Relaxed structures: Al2B2P3Sb

In Al2B2P3Sb, every Al atom was replaced by Ga or In. Each began in the structure of Al2B2P3Sb, and the atoms and the lattice relaxed within its symmetry.

Al2B2P3Sb (R3m), relaxed in PBEsol (VASP):
{"group": "R3m", "cell": {"a": 3.651, "c": 36.593}, "sites": [["Al", "3a", 0, 0, 0.2435], ["Al", "3a", 0, 0, 0.9997], ["B", "3a", 0, 0, 0.4979], ["B", "3a", 0, 0, 0.7617], ["P", "3a", 0, 0, 0.3079], ["P", "3a", 0, 0, 0.5518], ["P", "3a", 0, 0, 0.8146], ["Sb", "3a", 0, 0, 0.073]]}

In2B2P3Sb (R3m), relaxed in PBEsol (VASP):
{"group": "R3m", "cell": {"a": 3.79, "c": 38.224}, "sites": [["B", "3a", 0, 0, 0.2371], ["B", "3a", 0, 0, 0.5037], ["In", "3a", 0, 0, 0.7575], ["In", "3a", 0, 0, 0.9967], ["P", "3a", 0, 0, 0.1862], ["P", "3a", 0, 0, 0.453], ["P", "3a", 0, 0, 0.6924], ["Sb", "3a", 0, 0, 0.9234]]}

Ga2B2P3Sb (R3m), held on the lattice of Al2B2P3Sb, relaxed in r2SCAN (VASP):
{"group": "R3m", "cell": {"a": 3.668, "c": 36.573}, "sites": [["B", "3a", 0, 0, 0.4986], ["B", "3a", 0, 0, 0.7612], ["Ga", "3a", 0, 0, 0.2436], ["Ga", "3a", 0, 0, 0.9992], ["P", "3a", 0, 0, 0.3081], ["P", "3a", 0, 0, 0.5525], ["P", "3a", 0, 0, 0.8145], ["Sb", "3a", 0, 0, 0.0722]]}

Ga2B2P3Sb (R3m), held on the lattice of Al2B2P3Sb, relaxed in PBEsol (VASP):
{"group": "R3m", "cell": {"a": 3.652, "c": 36.588}, "sites": [["B", "3a", 0, 0, 0.4984], ["B", "3a", 0, 0, 0.7613], ["Ga", "3a", 0, 0, 0.2436], ["Ga", "3a", 0, 0, 0.9995], ["P", "3a", 0, 0, 0.308], ["P", "3a", 0, 0, 0.5522], ["P", "3a", 0, 0, 0.8147], ["Sb", "3a", 0, 0, 0.0724]]}
